Crystal record: TaAsP (C2/m)

The starting structure is that of NbAs2 (C2/m), with half of the As replaced by P and Nb replaced by Ta in one ordered arrangement.

The geometry is from PBEsol (GPAW, 450 eV cutoff) under symmetry constraints. Values from the machine-learned potential PET-OMat-S follow a separate relaxation.

Computing times, on virtual CPUs of a shared server
Method | k-points | One run
PBEsol (GPAW) | 9×9×4 | 2.9 min on 4 CPUs
PET-OMat-S | n/a | under 1 s on 1 CPU
One run is the wall time to compute the 6-atom cell from scratch, at fixed geometry with those k-points, plus any analysis of its bands, orbitals and charges, which differs between methods.

The formation energy's elemental references include orthorhombic P.

data_TaAsP
_symmetry_space_group_name_H-M 'C2/m'
_symmetry_Int_Tables_number 12
_cell_length_a 9.058
_cell_length_b 3.3
_cell_length_c 7.651
_cell_angle_alpha 90
_cell_angle_beta 118.57
_cell_angle_gamma 90
loop_
_atom_site_label
_atom_site_fract_x
_atom_site_fract_y
_atom_site_fract_z
P1 0.4046 0 0.1023
As1 0.1412 0 0.5273
Ta1 0.1545 0 0.1883

Method | Formation energy (eV/atom) | Volume per atom (Å³) | Bulk modulus (GPa)
PBEsol | −0.636 | 16.74 | n/a
PET-OMat-S | −0.515 | 17.40 | 129

It has no band gap in PBEsol.

At 0 K, PET-OMat-S finds no imaginary vibration in a supercell of 48 atoms.